Relaxed structures: YLiS2O8

Hydrostatic pressure was applied to YLiS2O8. The atoms and the lattice relaxed at each pressure.

YLiS2O8 (Amm2), at 5 GPa, relaxed in LDA (VASP):
{"group": "Amm2", "cell": {"a": 6.453, "b": 6.589, "c": 5.989}, "sites": [["Li", "2a", 0, 0, 0.6092], ["O", "4c", 0.1812, 0, 0.2903], ["O", "4c", 0.3175, 0, 0.7118], ["O", "4d", 0, 0.1843, 0.0028], ["O", "4e", 0.5, 0.1769, 0.0104], ["S", "2a", 0, 0, 0.1347], ["S", "2b", 0.5, 0, 0.8564], ["Y", "2b", 0.5, 0, 0.3694]]}

YLiS2O8 (Amm2), at 10 GPa, relaxed in LDA (VASP):
{"group": "Amm2", "cell": {"a": 6.368, "b": 6.493, "c": 5.903}, "sites": [["Li", "2a", 0, 0, 0.611], ["O", "4c", 0.1821, 0, 0.2867], ["O", "4c", 0.3147, 0, 0.7154], ["O", "4d", 0, 0.1867, 0.9951], ["O", "4e", 0.5, 0.1786, 0.0164], ["S", "2a", 0, 0, 0.129], ["S", "2b", 0.5, 0, 0.8604], ["Y", "2b", 0.5, 0, 0.3724]]}

YLiS2O8 (Amm2), at 15 GPa, relaxed in LDA (VASP):
{"group": "Amm2", "cell": {"a": 6.296, "b": 6.414, "c": 5.837}, "sites": [["Li", "2a", 0, 0, 0.6103], ["O", "4c", 0.1828, 0, 0.2841], ["O", "4c", 0.3123, 0, 0.7183], ["O", "4d", 0, 0.1888, 0.9895], ["O", "4e", 0.5, 0.18, 0.0212], ["S", "2a", 0, 0, 0.1246], ["S", "2b", 0.5, 0, 0.8637], ["Y", "2b", 0.5, 0, 0.3752]]}
